Trigonal Y2Pt4In3 from first principles

Y2Pt4In3 was built from Y2Pd4In3 (P-3m1) by replacing Pd by Pt.

How was it computed?
r2SCAN: meta-GGA DFT (VASP), gave the structure
HSE06: hybrid DFT (VASP), at the r2SCAN geometry
PBEsol: plane-wave DFT (GPAW), relaxed for itself
SevenNet-l3i5: machine-learned potential, relaxed for itself

Computing times, on virtual CPUs of a shared Intel Xeon server
Method | k-points | One run
r2SCAN (VASP) | 8×8×4 | not given
r2SCAN (GPAW) | 8×8×4 | 14 min on 8 CPUs
PBEsol (GPAW) | 8×8×4 | 2.8 min on 4 CPUs
HLE17 (VASP) | 8×8×4 | not given
r2SCAN+rVV10 (VASP) | 8×8×4 | not given
HSE06 (VASP) | 8×8×4 | not given
HSE12 (VASP) | 8×8×4 | not given
SevenNet-l3i5 | n/a | under 1 s on 1 CPU
One run is the wall time to compute the 9-atom cell from scratch, at fixed geometry with those k-points, plus any analysis of its bands, orbitals and charges, which differs between methods. HSE06 (VASP) takes its exact exchange from every second k-point along each axis. HSE12 (VASP) takes its exact exchange from every second k-point along each axis.

A machine-learned potential finds that this structure, once disturbed, distorts and gains at least 52 meV per atom. HSE06 tends to make a metal's bands too wide and its moments too large, so a GGA is often nearer to measurement. The density of states is a broadened average over interpolated bands, and can be 20% or more from the value at the Fermi level itself.

Where are the atoms?
The crystal is trigonal (P-3m1). Its primitive cell in extended XYZ format, in Å:
9
Lattice="4.66 0 0 -2.33 4.0357 0 0 0 9.8176" pbc="T T T"
Y 0 2.69 2.134
Y 2.33 1.345 7.683
Pt 0 0 3.553
Pt 0 0 6.265
Pt 0 2.69 9.108
Pt 2.33 1.345 0.71
In 0 0 0
In 0 2.69 5.825
In 2.33 1.345 3.993

What does the calculation predict?
Property | r2SCAN | HSE06 | PBEsol | SevenNet-l3i5
Formation energy (eV/atom) | −0.876 | n/a | −0.779 | −0.799
Volume per atom (Å³) | 20.51 | n/a | 19.48 | 20.43
Density of states at E_F (states/eV per atom) | 0.44 | 0.37 | 0.46 | n/a

It has no band gap in r2SCAN. It has none in HSE06 or HSE12 either.

What is known of its stability?
At 0 K, SevenNet-l3i5 finds it unstable against strain.